Orthorhombic SnPbGe4Si10 from first principles

SnPbGe4Si10 was modelled from SnGe2Si5 (I-42m; itself made from Si by substitution) by replacing 50% of the Sn by Pb in an ordered pattern.

Structure relaxed by HSE06 in the program VASP. Relaxed separately: r2SCAN (VASP) and the machine-learned potential SevenNet-0.

Computing times, on virtual CPUs of a shared Intel Xeon server
Method | k-points | One run
HSE06 (VASP) | 2×2×2 | 5.6 min on 6 CPUs
r2SCAN (VASP) | 4×4×3 | 4.8 min on 2 CPUs
mBJ (VASP) | 4×4×3 | 3.3 min on 1 CPU
TASK (VASP) | 4×4×3 | 21 min on 2 CPUs
B3LYP (VASP) | 2×2×2 | 2.8 min on 8 CPUs
SevenNet-0 | n/a | under 1 s on 1 CPU
One run is the wall time to compute the 16-atom cell from scratch, at fixed geometry with those k-points, plus any analysis of its bands, orbitals and charges, which differs between methods. Semilocal runs correct the energies, forces and stresses of HSE06 (VASP) for a coarse k-mesh, and a single run's time leaves them out.

Spin-orbit coupling is left out of the properties listed below, though the crystal holds Pb. Optical values are for the mean permittivity over polarisations, from direct transitions, broadened by 0.1 eV or more, and lack excitons, local fields and phonons. They have a k-mesh of their own (6×6×4), which can leave them a few per cent off. For HSE06 they come from its own bands, often on a coarser mesh. The onset of absorption is not the band gap. In tests on known crystals, it was typically 23% too low in PBEsol and 8% too low in r2SCAN, but 9% too high with the hybrid HSE06. The HSE06 k-mesh is coarse, which can put its gap about 0.1 eV off.

Property | Method and value
Band gap (eV) | HSE06 gives 0.97, r2SCAN gives 0.58
Formation energy (eV/atom) | HSE06 gives 0.105, r2SCAN gives 0.106, SevenNet-0 gives 0.109
Volume per atom (Å³) | HSE06 gives 22.45, r2SCAN gives 22.51, SevenNet-0 gives 23.00
Onset of strong absorption (10 per μm), in eV | HSE06 gives 2.46, r2SCAN gives 2.03

In HSE06 the valence edge is mainly Si p and Ge p. The hybrid B3LYP in the program VASP disagrees on the band gap, giving 1.56 eV. The tight-binding model GFN1-xTB disagrees on the band gap, giving 0.00 eV.

At 0 K, PBEsol in the program GPAW finds no imaginary vibration at the zone centre. In HSE06 it is unstable against its elements.

The crystal is orthorhombic (Amm2). Its primitive cell in fractional coordinates:
a, b, c = 6.902, 6.902, 7.989 Å; α, β, γ = 90°, 90°, 70.72°
Si 0.9001 0.3603 0
Si 0.3941 0.8609 0.5
Si 0.3603 0.9001 0
Si 0.8609 0.3941 0.5
Si 0 0 0
Si 0.5001 0.5001 0.5
Si 0.3704 0.3704 0.2705
Si 0.872 0.872 0.7662
Si 0.872 0.872 0.2338
Si 0.3704 0.3704 0.7295
Ge 0.0001 0.4999 0.251
Ge 0.4999 0.0001 0.749
Ge 0.4999 0.0001 0.251
Ge 0.0001 0.4999 0.749
Pb 0.5 0.5 0
Sn 0.9999 0.9999 0.5